Relaxed structures: Tl2NiSnTe4

Films of Tl2NiSnTe4 with (100) faces were cut to different thicknesses. Each has the bulk's composition, and bare surfaces. Indices refer to the conventional cell of the ordered crystal (I-42m). The in-plane lattice was held at the bulk's, and all atoms relaxed.

The (100) surface of Tl2NiSnTe4 (I-42m), 4.2 Å film, spin-polarized, relaxed in PBEsol (GPAW):
8
Lattice="6.4588 0 0 0 8.3488 0 0 0 16.006" pbc="T T F"
Te 5.029 2.616 6.585
Te 1.43 5.732 6.585
Tl 0 0 8.003
Tl 3.229 0 8.003
Ni 0 4.174 8.003
Sn 3.229 4.174 8.003
Te 1.43 2.616 9.421
Te 5.029 5.732 9.421

The (100) surface of Tl2NiSnTe4 (I-42m), 8.4 Å film, spin-polarized, relaxed in PBEsol (GPAW):
16
Lattice="6.4588 0 0 0 8.3488 0 0 0 20.1884" pbc="T T F"
Te 5.084 2.6 6.563
Te 1.375 5.749 6.563
Ni 0 4.174 7.939
Sn 3.229 4.174 7.871
Tl 3.229 0 8.018
Tl 0 0 8.247
Te 1.441 2.714 9.482
Te 5.017 5.634 9.482
Te 4.671 1.46 10.706
Te 1.788 6.889 10.706
Tl 3.229 4.174 11.942
Ni 3.229 0 12.25
Tl 0 4.174 12.17
Sn 0 0 12.318
Te 1.855 1.575 13.626
Te 4.604 6.774 13.626

The (100) surface of Tl2NiSnTe4 (I-42m), 12.5 Å film, spin-polarized, relaxed in PBEsol (GPAW):
24
Lattice="6.4588 0 0 0 8.3488 0 0 0 24.3707" pbc="T T F"
Te 5.152 2.679 6.583
Te 1.307 5.67 6.583
Sn 3.229 4.174 7.896
Tl 3.229 0 7.961
Ni 0 4.174 8.099
Tl 0 0 8.253
Te 1.491 2.662 9.504
Te 4.968 5.687 9.504
Te 4.582 1.484 10.643
Te 1.877 6.865 10.643
Sn 0 0 12.185
Ni 3.229 0 12.185
Tl 0 4.174 12.185
Tl 3.229 4.174 12.185
Te 1.877 1.484 13.728
Te 4.582 6.865 13.728
Te 4.968 2.662 14.867
Te 1.491 5.687 14.867
Tl 0 0 16.118
Ni 0 4.174 16.272
Tl 3.229 0 16.41
Sn 3.229 4.174 16.475
Te 1.307 2.679 17.788
Te 5.152 5.67 17.788
